Relaxed structures: Ga6NP2As3

In Ga6NP2As3, one N atom in 4 was replaced by C, O or S. All runs used one cell of 48 atoms, in which the atoms and the lattice relaxed.

Ga6NP2As3 (Pm), relaxed in r2SCAN:
{"group": "Pm", "cell": {"a": 6.628, "b": 3.825, "c": 9.349, "beta": 90.22}, "sites": [["As", "1b", 0.1587, 0.5, 0.5703], ["As", "1b", 0.5001, 0.5, 0.2506], ["As", "1b", 0.8406, 0.5, 0.9311], ["Ga", "1a", 0.0048, 0, 0.0359], ["Ga", "1a", 0.3369, 0, 0.6607], ["Ga", "1a", 0.709, 0, 0.3243], ["Ga", "1b", 0.1301, 0.5, 0.312], ["Ga", "1b", 0.494, 0.5, 0.9951], ["Ga", "1b", 0.8313, 0.5, 0.6734], ["N", "1a", 0.9967, 0, 0.2489], ["P", "1a", 0.3241, 0, 0.916], ["P", "1a", 0.6738, 0, 0.5816]]}

Ga6NP2As3 (Pm), relaxed in PBEsol:
{"group": "Pm", "cell": {"a": 6.612, "b": 3.818, "c": 9.333, "beta": 90.28}, "sites": [["As", "1b", 0.1587, 0.5, 0.5698], ["As", "1b", 0.4996, 0.5, 0.2514], ["As", "1b", 0.8408, 0.5, 0.9314], ["Ga", "1a", 0.0052, 0, 0.0364], ["Ga", "1a", 0.3373, 0, 0.6606], ["Ga", "1a", 0.7099, 0, 0.3241], ["Ga", "1b", 0.1286, 0.5, 0.3113], ["Ga", "1b", 0.4934, 0.5, 0.9953], ["Ga", "1b", 0.8313, 0.5, 0.6737], ["N", "1a", 0.9975, 0, 0.2493], ["P", "1a", 0.3235, 0, 0.9156], ["P", "1a", 0.6742, 0, 0.5812]]}

Ga6NP2As3 (Pm), relaxed in r2SCAN+rVV10:
{"group": "Pm", "cell": {"a": 6.603, "b": 3.813, "c": 9.319, "beta": 90.25}, "sites": [["As", "1b", 0.1585, 0.5, 0.5699], ["As", "1b", 0.4999, 0.5, 0.2509], ["As", "1b", 0.841, 0.5, 0.9314], ["Ga", "1a", 0.0051, 0, 0.036], ["Ga", "1a", 0.3366, 0, 0.6604], ["Ga", "1a", 0.7091, 0, 0.3244], ["Ga", "1b", 0.1296, 0.5, 0.3117], ["Ga", "1b", 0.4938, 0.5, 0.9951], ["Ga", "1b", 0.8312, 0.5, 0.6738], ["N", "1a", 0.9972, 0, 0.2492], ["P", "1a", 0.3241, 0, 0.9156], ["P", "1a", 0.6739, 0, 0.5816]]}

Ga6NP2As3 (Pm), relaxed in HSE06:
{"group": "Pm", "cell": {"a": 6.633, "b": 3.841, "c": 9.348, "beta": 90.24}, "sites": [["As", "1b", 0.1578, 0.5, 0.5713], ["As", "1b", 0.5012, 0.5, 0.2504], ["As", "1b", 0.8406, 0.5, 0.932], ["Ga", "1a", 0.0038, 0, 0.0356], ["Ga", "1a", 0.3366, 0, 0.6597], ["Ga", "1a", 0.7097, 0, 0.3239], ["Ga", "1b", 0.1321, 0.5, 0.3137], ["Ga", "1b", 0.4929, 0.5, 0.9938], ["Ga", "1b", 0.8295, 0.5, 0.6737], ["N", "1a", 0.9977, 0, 0.2491], ["P", "1a", 0.3242, 0, 0.9155], ["P", "1a", 0.674, 0, 0.5813]]}

C substituting for N in Ga6NP2As3 (Pm), 1 in 4, relaxed in r2SCAN:
48
Lattice="6.6314 7.6241 -0.0142 6.6314 -7.6241 -0.0142 6.6513 0 -9.3926" pbc="T T T"
Ga 13.256 -3.819 -9.056
Ga 6.629 0 -9.061
Ga 13.254 0 -9.059
Ga 13.256 3.819 -9.056
N 13.301 -3.789 -7.073
C 6.662 0 -7.06
N 13.293 0 -7.074
N 13.301 3.789 -7.073
As 9.947 -5.714 -7.03
As 9.981 -1.907 -7.047
As 9.981 1.907 -7.047
As 9.947 5.714 -7.03
Ga 12.408 -5.824 -6.466
Ga 12.423 -1.947 -6.486
Ga 12.423 1.947 -6.486
Ga 12.408 5.824 -6.466
Ga 8.57 -3.807 -6.366
Ga 8.584 0 -6.365
Ga 15.197 0 -6.377
Ga 8.57 3.807 -6.366
As 12.218 -1.906 -4.065
As 12.218 1.906 -4.065
P 8.802 -3.797 -3.956
As 5.564 -1.923 -4.033
P 15.432 0 -3.961
As 5.564 1.923 -4.033
P 8.802 3.797 -3.956
P 8.814 0 -3.949
Ga 11.03 -3.801 -3.184
Ga 4.408 0 -3.184
Ga 11.038 0 -3.204
Ga 11.03 3.801 -3.184
Ga 7.77 -5.705 -3.093
Ga 7.753 -1.896 -3.087
Ga 7.753 1.896 -3.087
Ga 7.77 5.705 -3.093
P 4.48 -3.822 -0.788
P 4.479 0 -0.799
P 11.118 0 -0.83
P 4.48 3.822 -0.788
As 7.692 -5.716 -0.693
As 7.689 -1.907 -0.671
As 7.689 1.907 -0.671
As 7.692 5.716 -0.693
Ga 3.357 -1.908 -0.044
Ga 9.992 -1.894 -0.044
Ga 3.357 1.908 -0.044
Ga 9.992 1.894 -0.044

C substituting for N in Ga6NP2As3 (Pm), 1 in 4, relaxed in PBEsol:
48
Lattice="6.6248 7.6063 -0.01 6.6248 -7.6063 -0.01 6.6389 0 -9.3625" pbc="T T T"
Ga 13.232 -3.815 -9.023
Ga 6.613 0 -9.029
Ga 13.229 0 -9.025
Ga 13.232 3.815 -9.023
As 9.939 -5.698 -6.985
N 13.273 -3.803 -7.04
As 9.973 -1.9 -7.008
C 6.647 0 -7.032
N 13.268 0 -7.041
As 9.973 1.9 -7.008
N 13.273 3.803 -7.04
As 9.939 5.698 -6.985
Ga 12.416 -5.786 -6.461
Ga 12.417 -1.936 -6.471
Ga 12.417 1.936 -6.471
Ga 12.416 5.786 -6.461
Ga 15.171 0 -6.354
Ga 8.549 -3.793 -6.347
Ga 8.561 0 -6.345
Ga 8.549 3.793 -6.347
As 5.555 -1.921 -4.029
As 12.203 -1.902 -4.048
As 5.555 1.921 -4.029
As 12.203 1.902 -4.048
P 8.787 -3.785 -3.944
P 8.799 0 -3.936
P 15.412 0 -3.946
P 8.787 3.785 -3.944
Ga 11.01 -3.792 -3.169
Ga 4.398 0 -3.182
Ga 11.018 0 -3.188
Ga 11.01 3.792 -3.169
Ga 7.76 -5.692 -3.083
Ga 7.737 -1.891 -3.07
Ga 7.737 1.891 -3.07
Ga 7.76 5.692 -3.083
P 4.479 -3.814 -0.782
P 4.48 0 -0.8
P 11.111 0 -0.817
P 4.479 3.814 -0.782
As 7.689 -5.706 -0.686
As 7.684 -1.904 -0.658
As 7.684 1.904 -0.658
As 7.689 5.706 -0.686
Ga 3.358 -1.902 -0.038
Ga 9.985 -1.889 -0.028
Ga 3.358 1.902 -0.038
Ga 9.985 1.889 -0.028

C substituting for N in Ga6NP2As3 (Pm), 1 in 4, relaxed in r2SCAN+rVV10:
48
Lattice="6.6082 7.5931 -0.0084 6.6082 -7.5931 -0.0084 6.6199 0 -9.3634" pbc="T T T"
Ga 13.2 -3.806 -9.02
Ga 6.595 0 -9.03
Ga 13.195 0 -9.023
Ga 13.2 3.806 -9.02
As 9.91 -5.69 -7.001
N 13.244 -3.784 -7.041
As 9.945 -1.897 -7.021
C 6.632 0 -7.036
N 13.237 0 -7.041
As 9.945 1.897 -7.021
N 13.244 3.784 -7.041
As 9.91 5.69 -7.001
Ga 12.375 -1.935 -6.46
Ga 12.375 1.935 -6.46
Ga 12.367 -5.787 -6.444
Ga 12.367 5.787 -6.444
Ga 8.534 -3.789 -6.343
Ga 8.544 0 -6.339
Ga 15.137 0 -6.345
Ga 8.534 3.789 -6.343
As 5.543 -1.917 -4.024
As 12.174 -1.898 -4.047
As 5.543 1.917 -4.024
As 12.174 1.898 -4.047
P 8.768 -3.78 -3.94
P 8.779 0 -3.933
P 15.375 0 -3.94
P 8.768 3.78 -3.94
Ga 10.989 -3.785 -3.168
Ga 4.39 0 -3.177
Ga 10.995 0 -3.185
Ga 10.989 3.785 -3.168
Ga 7.739 -5.681 -3.077
Ga 7.719 -1.888 -3.067
Ga 7.719 1.888 -3.067
Ga 7.739 5.681 -3.077
P 4.464 -3.807 -0.785
P 4.465 0 -0.799
P 11.08 0 -0.82
P 4.464 3.807 -0.785
As 7.664 -5.694 -0.686
As 7.66 -1.9 -0.66
As 7.66 1.9 -0.66
As 7.664 5.694 -0.686
Ga 3.344 -1.899 -0.04
Ga 9.955 -1.886 -0.031
Ga 3.344 1.899 -0.04
Ga 9.955 1.886 -0.031

C substituting for N in Ga6NP2As3 (Pm), 1 in 4, relaxed in HSE06:
48
Lattice="6.652 7.6263 -0.011 6.652 -7.6263 -0.011 6.6674 0 -9.4256" pbc="T T T"
Ga 13.293 -3.819 -9.075
Ga 6.64 0 -9.085
Ga 13.288 0 -9.077
Ga 13.293 3.819 -9.075
As 9.978 -5.717 -7.059
N 13.339 -3.788 -7.094
As 10.013 -1.907 -7.076
C 6.681 0 -7.086
N 13.33 0 -7.094
As 10.013 1.907 -7.076
N 13.339 3.788 -7.094
As 9.978 5.717 -7.059
Ga 12.443 -5.826 -6.482
Ga 12.459 -1.946 -6.503
Ga 12.459 1.946 -6.503
Ga 12.443 5.826 -6.482
Ga 8.583 -3.809 -6.387
Ga 8.595 0 -6.379
Ga 15.228 0 -6.391
Ga 8.583 3.809 -6.387
As 12.261 -1.905 -4.077
As 12.261 1.905 -4.077
P 8.831 -3.798 -3.972
As 5.584 -1.924 -4.048
P 8.844 0 -3.965
P 15.481 0 -3.975
As 5.584 1.924 -4.048
P 8.831 3.798 -3.972
Ga 11.065 -3.8 -3.192
Ga 4.42 0 -3.191
Ga 11.069 0 -3.206
Ga 11.065 3.8 -3.192
Ga 7.791 -5.707 -3.099
Ga 7.773 -1.896 -3.093
Ga 7.773 1.896 -3.093
Ga 7.791 5.707 -3.099
P 4.498 -3.823 -0.791
P 4.498 0 -0.801
P 11.157 0 -0.83
P 4.498 3.823 -0.791
As 7.715 -5.717 -0.693
As 7.711 -1.907 -0.671
As 7.711 1.907 -0.671
As 7.715 5.717 -0.693
Ga 3.364 -1.908 -0.043
Ga 10.02 -1.894 -0.04
Ga 3.364 1.908 -0.043
Ga 10.02 1.894 -0.04

O substituting for N in Ga6NP2As3 (Pm), 1 in 4, relaxed in r2SCAN:
48
Lattice="6.6009 7.7409 0.0435 6.6596 -7.7911 -0.0074 6.6047 -0.0556 -9.314" pbc="T T T"
Ga 13.206 -3.926 -8.986
Ga 6.594 -0.195 -9.008
Ga 13.211 -0.073 -8.982
Ga 13.194 3.753 -8.979
O 6.827 -0.665 -7.111
As 9.908 -5.818 -6.992
N 13.26 -3.707 -6.974
As 9.984 -2.042 -6.972
N 13.287 -0.014 -6.976
N 13.226 3.732 -6.976
As 9.852 1.856 -6.936
As 9.926 5.785 -6.919
Ga 12.413 -1.816 -6.399
Ga 12.365 1.854 -6.389
Ga 12.391 5.513 -6.397
Ga 8.523 -3.935 -6.277
Ga 8.602 -0.18 -6.282
Ga 8.547 3.869 -6.272
Ga 12.117 -5.095 -6.236
Ga 15.202 -0.057 -6.225
As 5.574 -1.966 -4.03
As 12.174 -1.974 -3.974
As 12.166 1.887 -3.96
As 5.542 1.957 -3.96
P 8.776 -3.943 -3.856
P 8.769 -0.066 -3.877
P 8.772 3.843 -3.883
P 15.384 -0.055 -3.832
Ga 4.376 -0.031 -3.2
Ga 11.013 -3.904 -3.093
Ga 11.016 -0.046 -3.11
Ga 7.759 1.902 -3.061
Ga 11.017 3.843 -3.139
Ga 7.726 -5.873 -2.987
Ga 7.741 -1.995 -3.033
Ga 7.713 5.762 -3.045
P 4.488 -3.889 -0.795
P 4.474 -0.01 -0.791
P 11.1 -0.054 -0.709
P 4.437 3.862 -0.708
As 7.689 -1.962 -0.627
As 7.693 1.893 -0.644
As 7.684 5.725 -0.65
As 7.663 -5.885 -0.541
Ga 3.377 -1.956 -0.056
Ga 9.985 -1.985 0
Ga 3.337 1.905 -0.014
Ga 10.003 1.915 -0.03

O substituting for N in Ga6NP2As3 (Pm), 1 in 4, relaxed in PBEsol:
48
Lattice="6.591 7.7307 0.0452 6.6463 -7.778 -0.0029 6.5889 -0.0525 -9.2921" pbc="T T T"
Ga 13.175 -3.913 -8.958
Ga 6.577 -0.192 -8.981
Ga 13.182 -0.07 -8.958
Ga 13.167 3.748 -8.954
O 6.807 -0.657 -7.085
As 9.882 -5.805 -6.971
N 13.234 -3.683 -6.952
N 13.258 -0.005 -6.955
N 13.196 3.721 -6.955
As 9.969 -2.042 -6.945
As 9.837 1.857 -6.912
As 9.909 5.78 -6.894
Ga 12.397 -1.805 -6.385
Ga 12.346 1.851 -6.378
Ga 12.37 5.501 -6.381
Ga 8.496 -3.927 -6.258
Ga 8.582 -0.177 -6.267
Ga 8.526 3.867 -6.261
Ga 12.075 -5.05 -6.204
Ga 15.167 -0.053 -6.204
As 5.563 -1.963 -4.021
As 12.15 -1.969 -3.965
As 12.144 1.886 -3.952
P 8.756 -0.066 -3.868
As 5.534 1.948 -3.949
P 8.757 3.838 -3.878
P 8.755 -3.939 -3.846
P 15.348 -0.051 -3.816
Ga 4.359 -0.034 -3.194
Ga 10.989 -3.898 -3.086
Ga 10.995 -0.043 -3.099
Ga 7.753 1.899 -3.054
Ga 10.996 3.839 -3.132
Ga 7.707 -5.862 -2.967
Ga 7.728 -1.99 -3.023
Ga 7.699 5.751 -3.037
P 4.483 -3.88 -0.794
P 4.469 -0.009 -0.791
P 11.086 -0.05 -0.705
P 4.432 3.858 -0.709
As 7.676 -1.957 -0.622
As 7.68 1.889 -0.641
As 7.671 5.715 -0.645
As 7.647 -5.874 -0.526
Ga 3.374 -1.952 -0.053
Ga 9.972 -1.978 0.006
Ga 3.337 1.902 -0.014
Ga 9.991 1.915 -0.031

O substituting for N in Ga6NP2As3 (Pm), 1 in 4, relaxed in r2SCAN+rVV10:
48
Lattice="6.5786 7.7157 0.0444 6.6333 -7.7624 -0.0022 6.5763 -0.0513 -9.2797" pbc="T T T"
Ga 6.558 -0.184 -8.966
Ga 13.151 -3.904 -8.949
Ga 13.156 -0.065 -8.945
Ga 13.14 3.747 -8.942
O 6.791 -0.653 -7.074
As 9.871 -5.797 -6.963
N 13.209 -3.684 -6.944
As 9.943 -2.03 -6.941
N 13.233 -0.004 -6.944
As 9.817 1.855 -6.905
N 13.172 3.72 -6.945
As 9.888 5.771 -6.892
Ga 12.367 -1.807 -6.374
Ga 12.321 1.852 -6.365
Ga 12.34 5.497 -6.37
Ga 8.489 -3.92 -6.25
Ga 8.562 -0.171 -6.254
Ga 12.084 -5.094 -6.222
Ga 15.142 -0.049 -6.196
Ga 8.513 3.861 -6.249
As 5.553 -1.959 -4.014
As 12.128 -1.965 -3.958
As 5.524 1.947 -3.952
P 8.736 -0.063 -3.859
As 12.122 1.884 -3.944
P 8.739 3.833 -3.868
P 8.743 -3.929 -3.839
P 15.325 -0.05 -3.81
Ga 4.359 -0.03 -3.19
Ga 10.973 -3.89 -3.082
Ga 10.976 -0.043 -3.098
Ga 10.976 3.833 -3.127
Ga 7.695 -5.85 -2.966
Ga 7.713 -1.986 -3.017
Ga 7.73 1.897 -3.046
Ga 7.684 5.744 -3.029
P 4.47 -3.873 -0.791
P 4.458 -0.008 -0.789
P 11.059 -0.049 -0.706
P 4.423 3.85 -0.708
As 7.659 -1.951 -0.62
As 7.662 1.89 -0.639
As 7.652 5.712 -0.64
As 7.632 -5.861 -0.528
Ga 3.362 -1.947 -0.053
Ga 9.948 -1.975 0.003
Ga 3.327 1.9 -0.013
Ga 9.965 1.911 -0.029

O substituting for N in Ga6NP2As3 (Pm), 1 in 4, relaxed in HSE06:
48
Lattice="6.6094 7.7579 0.0328 6.6772 -7.8158 -0.0189 6.6335 -0.0599 -9.3376" pbc="T T T"
Ga 13.25 -3.942 -9.013
Ga 6.627 -0.195 -9.031
Ga 13.253 -0.077 -9.009
Ga 13.235 3.76 -9.006
O 6.86 -0.672 -7.136
As 9.937 -5.84 -7.013
N 13.301 -3.726 -7.005
As 10.018 -2.053 -6.994
N 13.325 -0.027 -7.006
As 9.877 1.858 -6.957
N 13.267 3.744 -7.005
As 9.948 5.791 -6.941
Ga 12.466 -1.84 -6.436
Ga 12.406 1.847 -6.431
Ga 12.43 5.521 -6.435
Ga 12.195 -5.166 -6.29
Ga 8.553 -3.953 -6.302
Ga 8.629 -0.186 -6.306
Ga 15.237 -0.072 -6.261
Ga 8.563 3.872 -6.292
As 5.586 -1.974 -4.048
As 12.203 -1.985 -4.003
As 12.194 1.886 -3.991
As 5.55 1.965 -3.97
P 8.796 -3.954 -3.879
P 8.786 -0.069 -3.897
P 15.42 -0.063 -3.864
P 8.791 3.848 -3.9
Ga 4.389 -0.032 -3.21
Ga 11.042 3.845 -3.162
Ga 11.039 -3.917 -3.118
Ga 11.042 -0.052 -3.136
Ga 7.772 1.903 -3.076
Ga 7.729 5.774 -3.062
Ga 7.751 -5.893 -3.007
Ga 7.757 -2.004 -3.049
P 4.502 -3.901 -0.8
P 4.484 -0.009 -0.796
P 11.122 -0.058 -0.729
As 7.706 1.898 -0.652
P 4.442 3.875 -0.716
As 7.697 5.739 -0.66
As 7.681 -5.898 -0.557
As 7.701 -1.967 -0.637
Ga 3.388 -1.962 -0.059
Ga 10.003 -1.994 -0.015
Ga 3.343 1.911 -0.019
Ga 10.023 1.914 -0.043

S substituting for N in Ga6NP2As3 (Pm), 1 in 4, relaxed in r2SCAN:
48
Lattice="6.6657 7.7485 0.0214 6.6657 -7.7485 0.0214 6.6355 0 -9.3807" pbc="T T T"
Ga 19.935 0 -9.313
Ga 13.262 -3.844 -9.039
Ga 13.278 0 -9.031
Ga 13.262 3.844 -9.039
N 13.317 -3.762 -7.022
As 10.025 -1.983 -7.022
As 16.597 -1.961 -6.984
S 6.612 0 -6.994
N 13.349 0 -7.024
As 10.025 1.983 -7.022
As 16.597 1.961 -6.984
N 13.317 3.762 -7.022
Ga 12.476 -1.861 -6.439
Ga 12.476 1.861 -6.439
Ga 12.287 -5.356 -6.345
Ga 8.571 -3.879 -6.323
Ga 15.261 0 -6.267
Ga 8.571 3.879 -6.323
Ga 12.287 5.356 -6.345
Ga 8.913 0 -6.213
As 5.573 -1.972 -3.985
As 12.254 -1.931 -4
As 12.254 1.931 -4
As 5.573 1.972 -3.985
P 8.84 -3.863 -3.917
P 15.485 0 -3.868
P 8.84 3.863 -3.917
P 8.85 0 -3.85
Ga 4.401 0 -3.21
Ga 7.788 -5.787 -3.077
Ga 11.077 -3.849 -3.115
Ga 7.784 -1.952 -3.061
Ga 11.094 0 -3.14
Ga 7.784 1.952 -3.061
Ga 11.077 3.849 -3.115
Ga 7.788 5.787 -3.077
P 4.518 0 -0.794
P 11.111 0 -0.769
As 7.747 -5.758 -0.659
P 4.486 -3.876 -0.748
P 4.486 3.876 -0.748
As 7.747 5.758 -0.659
As 7.727 -1.928 -0.635
As 7.727 1.928 -0.635
Ga 10.033 -1.95 -0.002
Ga 3.388 -1.914 -0.043
Ga 3.388 1.914 -0.043
Ga 10.033 1.95 -0.002

S substituting for N in Ga6NP2As3 (Pm), 1 in 4, relaxed in PBEsol:
48
Lattice="6.6519 7.7334 0.0251 6.6519 -7.7334 0.0251 6.6165 0 -9.3588" pbc="T T T"
Ga 19.886 0 -9.276
Ga 13.226 -3.834 -9.01
Ga 13.244 0 -9.003
Ga 13.226 3.834 -9.01
N 13.284 -3.747 -6.999
As 10.005 -1.985 -6.999
As 16.559 -1.954 -6.958
S 6.582 0 -6.966
N 13.315 0 -7
As 10.005 1.985 -6.999
As 16.559 1.954 -6.958
N 13.284 3.747 -6.999
Ga 12.453 -1.857 -6.424
Ga 12.453 1.857 -6.424
Ga 12.263 -5.349 -6.329
Ga 8.545 -3.875 -6.308
Ga 8.545 3.875 -6.308
Ga 12.263 5.349 -6.329
Ga 8.885 0 -6.2
Ga 15.22 0 -6.243
As 5.562 -1.966 -3.976
As 12.227 -1.928 -3.99
As 12.227 1.928 -3.99
As 5.562 1.966 -3.976
P 8.82 -3.857 -3.908
P 15.446 0 -3.851
P 8.82 3.857 -3.908
P 8.829 0 -3.839
Ga 4.386 0 -3.203
Ga 7.769 -5.774 -3.062
Ga 11.051 -3.841 -3.105
Ga 7.769 -1.949 -3.051
Ga 11.068 0 -3.13
Ga 7.769 1.949 -3.051
Ga 11.051 3.841 -3.105
Ga 7.769 5.774 -3.062
P 4.514 0 -0.794
P 11.088 0 -0.764
P 4.479 -3.868 -0.747
P 4.479 3.868 -0.747
As 7.729 -5.744 -0.648
As 7.709 -1.924 -0.63
As 7.709 1.924 -0.63
As 7.729 5.744 -0.648
Ga 3.384 -1.908 -0.042
Ga 10.015 -1.946 0.002
Ga 3.384 1.908 -0.042
Ga 10.015 1.946 0.002

S substituting for N in Ga6NP2As3 (Pm), 1 in 4, relaxed in r2SCAN+rVV10:
48
Lattice="6.6427 7.7228 0.0231 6.6427 -7.7228 0.0231 6.6101 0 -9.3476" pbc="T T T"
Ga 19.862 0 -9.273
Ga 13.212 -3.83 -9.003
Ga 13.228 0 -8.997
Ga 13.212 3.83 -9.003
N 13.269 -3.743 -6.994
As 9.991 -1.978 -6.994
As 16.539 -1.952 -6.954
S 6.58 0 -6.963
N 13.298 0 -6.995
As 9.991 1.978 -6.994
As 16.539 1.952 -6.954
N 13.269 3.743 -6.994
Ga 12.434 -1.854 -6.417
Ga 12.434 1.854 -6.417
Ga 12.246 -5.339 -6.324
Ga 8.539 -3.868 -6.3
Ga 8.539 3.868 -6.3
Ga 12.246 5.339 -6.324
Ga 8.878 0 -6.191
Ga 15.205 0 -6.24
As 5.554 -1.965 -3.973
As 12.212 -1.925 -3.987
As 12.212 1.925 -3.987
As 5.554 1.965 -3.973
P 8.809 -3.85 -3.902
P 8.809 3.85 -3.902
P 8.818 0 -3.834
P 15.429 0 -3.849
Ga 4.385 0 -3.202
Ga 7.759 -5.767 -3.061
Ga 11.038 -3.836 -3.104
Ga 11.056 0 -3.129
Ga 11.038 3.836 -3.104
Ga 7.759 5.767 -3.061
Ga 7.756 -1.946 -3.047
Ga 7.756 1.946 -3.047
P 4.504 0 -0.793
P 11.072 0 -0.765
As 7.718 -5.738 -0.651
P 4.471 -3.863 -0.747
P 4.471 3.863 -0.747
As 7.718 5.738 -0.651
As 7.699 -1.921 -0.63
As 7.699 1.921 -0.63
Ga 3.377 -1.907 -0.042
Ga 9.998 -1.943 0.001
Ga 3.377 1.907 -0.042
Ga 9.998 1.943 0.001

S substituting for N in Ga6NP2As3 (Pm), 1 in 4, relaxed in HSE06:
48
Lattice="6.6773 7.7768 0.0097 6.6773 -7.7768 0.0097 6.6636 0 -9.3977" pbc="T T T"
Ga 19.989 0 -9.348
Ga 13.301 -3.858 -9.061
Ga 13.324 0 -9.054
Ga 13.301 3.858 -9.061
N 13.352 -3.778 -7.049
As 10.057 -1.991 -7.036
As 16.632 -1.975 -7.013
S 6.642 0 -7.005
N 13.389 0 -7.05
As 10.057 1.991 -7.036
As 16.632 1.975 -7.013
N 13.352 3.778 -7.049
Ga 12.527 -1.875 -6.477
Ga 12.527 1.875 -6.477
Ga 12.336 -5.389 -6.386
Ga 12.336 5.389 -6.386
Ga 8.591 -3.89 -6.343
Ga 15.297 0 -6.301
Ga 8.591 3.89 -6.343
Ga 8.942 0 -6.231
As 5.583 -1.981 -4.002
As 12.278 -1.937 -4.028
As 12.278 1.937 -4.028
As 5.583 1.981 -4.002
P 8.857 -3.876 -3.934
P 8.868 0 -3.865
P 15.511 0 -3.897
P 8.857 3.876 -3.934
Ga 4.414 0 -3.224
Ga 11.119 0 -3.16
Ga 7.803 -5.806 -3.091
Ga 11.101 -3.862 -3.139
Ga 7.799 -1.959 -3.078
Ga 7.799 1.959 -3.078
Ga 11.101 3.862 -3.139
Ga 7.803 5.806 -3.091
P 4.495 -3.889 -0.755
P 4.524 0 -0.802
P 11.13 0 -0.784
P 4.495 3.889 -0.755
As 7.759 -5.778 -0.668
As 7.759 5.778 -0.668
As 7.738 -1.936 -0.646
As 7.738 1.936 -0.646
Ga 10.052 -1.959 -0.018
Ga 3.394 -1.92 -0.045
Ga 3.394 1.92 -0.045
Ga 10.052 1.959 -0.018
